Relaxed structures: CuIn2PS2

The amount of As in CuIn2PS2 was varied, by putting it in place of one S atom in cells of 30 and 12 atoms. In each cell the atoms and the lattice relaxed.

As substituting for S in CuIn2PS2 (I-4m2), 10% As, spin-polarized, relaxed in PBEsol (VASP):
30
Lattice="4.0406 8.0248 0 8.0692 -4.0063 0 2.0143 -6.0156 -8.3313" pbc="T T T"
Cu 10.097 -6.039 -8.312
Cu 6.042 -1.974 -8.312
Cu 6.055 2.009 -8.309
As 10.09 0.006 -7.39
S 10.135 -8.027 -7.151
S 6.004 0.014 -7.151
S 6.069 -3.966 -7.147
S 10.07 -4.046 -7.147
In 8.112 0.003 -5.743
In 12.067 0.009 -5.743
In 4.05 -4.021 -5.643
In 8.069 -4.006 -5.622
In 4.019 0.015 -5.643
P 4.035 2.036 -4.151
P 8.075 1.982 -4.151
P 8.102 -6.044 -4.148
P 4.035 -2.003 -4.13
P 8.036 -1.969 -4.148
In 10.069 -1.972 -2.673
In 6.055 2.009 -2.668
In 10.11 1.984 -2.673
In 2.023 -1.996 -2.617
In 6.046 -2.01 -2.617
S 1.996 0.04 -1.143
S 6.083 0.022 -1.135
S 10.09 0.006 -1.13
S 6.027 3.997 -1.135
S 10.114 3.979 -1.143
Cu 4.035 0.144 -0.079
Cu 8.074 3.875 -0.079

As substituting for S in CuIn2PS2 (I-4m2), 25% As, relaxed in PBEsol (VASP):
12
Lattice="-4.0667 3.9698 0 -4.0645 -3.9677 0 2.0323 1.9839 8.4684" pbc="T T T"
As -4.066 1.985 1.032
S -4.065 -1.983 1.287
In -6.023 2 2.713
In -2.109 1.971 2.713
P -2.033 0.001 4.307
P -2.034 3.969 4.266
In -4.087 0.004 5.758
In -4.045 3.967 5.758
S -4.066 1.985 7.31
S -0.001 1.984 7.301
Cu -2.033 -1.837 8.416
Cu -2.033 1.838 8.416
